Relaxed structures: Pt2Si

In Pt2Si, one Si atom in 8 was replaced by Mg, Ag or Pb. All runs used one cell of 24 atoms, in which the atoms and the lattice relaxed.

Mg substituting for Si in Pt2Si (I4/mmm), 1 in 8, relaxed in r2SCAN:
{"group": "Fm-3m", "cell": {"a": 11.421}, "sites": [["Mg", "4a", 0, 0, 0], ["Pt", "32f", 0.1239, 0.1239, 0.3761], ["Pt", "32f", 0.129, 0.129, 0.129], ["Si", "4b", 0, 0, 0.5], ["Si", "24d", 0, 0.25, 0.25]]}

Mg substituting for Si in Pt2Si (I4/mmm), 1 in 8, relaxed in PBEsol:
{"group": "Fm-3m", "cell": {"a": 11.383}, "sites": [["Mg", "4a", 0, 0, 0], ["Pt", "32f", 0.1239, 0.1239, 0.3761], ["Pt", "32f", 0.1289, 0.1289, 0.1289], ["Si", "4b", 0, 0, 0.5], ["Si", "24d", 0, 0.25, 0.25]]}

Mg substituting for Si in Pt2Si (I4/mmm), 1 in 8, relaxed in r2SCAN+SOC:
{"group": "Fm-3m", "cell": {"a": 11.414}, "sites": [["Mg", "4a", 0, 0, 0], ["Pt", "32f", 0.1239, 0.1239, 0.3761], ["Pt", "32f", 0.129, 0.129, 0.129], ["Si", "4b", 0, 0, 0.5], ["Si", "24d", 0, 0.25, 0.25]]}

Ag substituting for Si in Pt2Si (I4/mmm), 1 in 8, relaxed in r2SCAN:
{"group": "Fm-3m", "cell": {"a": 11.472}, "sites": [["Ag", "4a", 0, 0, 0], ["Pt", "32f", 0.1234, 0.1234, 0.3766], ["Pt", "32f", 0.1321, 0.1321, 0.1321], ["Si", "4b", 0, 0, 0.5], ["Si", "24d", 0, 0.25, 0.25]]}

Ag substituting for Si in Pt2Si (I4/mmm), 1 in 8, relaxed in PBEsol:
{"group": "Fm-3m", "cell": {"a": 11.429}, "sites": [["Ag", "4a", 0, 0, 0], ["Pt", "32f", 0.1235, 0.1235, 0.3765], ["Pt", "32f", 0.1316, 0.1316, 0.1316], ["Si", "4b", 0, 0, 0.5], ["Si", "24d", 0, 0.25, 0.25]]}

Ag substituting for Si in Pt2Si (I4/mmm), 1 in 8, relaxed in r2SCAN+SOC:
{"group": "Fm-3m", "cell": {"a": 11.465}, "sites": [["Ag", "4a", 0, 0, 0], ["Pt", "32f", 0.1234, 0.1234, 0.3766], ["Pt", "32f", 0.1319, 0.1319, 0.1319], ["Si", "4b", 0, 0, 0.5], ["Si", "24d", 0, 0.25, 0.25]]}

Pb substituting for Si in Pt2Si (I4/mmm), 1 in 8, relaxed in r2SCAN:
{"group": "I4/mmm", "cell": {"a": 7.939, "c": 12.283}, "sites": [["Pb", "2a", 0, 0, 0], ["Pt", "16n", 0, 0.2476, 0.3792], ["Pt", "16n", 0, 0.2634, 0.1395], ["Si", "2b", 0, 0, 0.5], ["Si", "4c", 0, 0.5, 0], ["Si", "8f", 0.25, 0.25, 0.25]]}

Pb substituting for Si in Pt2Si (I4/mmm), 1 in 8, relaxed in PBEsol:
{"group": "I4/mmm", "cell": {"a": 7.907, "c": 12.247}, "sites": [["Pb", "2a", 0, 0, 0], ["Pt", "16n", 0, 0.2477, 0.3789], ["Pt", "16n", 0, 0.2631, 0.1392], ["Si", "2b", 0, 0, 0.5], ["Si", "4c", 0, 0.5, 0], ["Si", "8f", 0.25, 0.25, 0.25]]}

Pb substituting for Si in Pt2Si (I4/mmm), 1 in 8, relaxed in r2SCAN+SOC:
{"group": "I4/mmm", "cell": {"a": 7.928, "c": 12.288}, "sites": [["Pb", "2a", 0, 0, 0], ["Pt", "16n", 0, 0.2479, 0.379], ["Pt", "16n", 0, 0.2629, 0.1394], ["Si", "2b", 0, 0, 0.5], ["Si", "4c", 0, 0.5, 0], ["Si", "8f", 0.25, 0.25, 0.25]]}
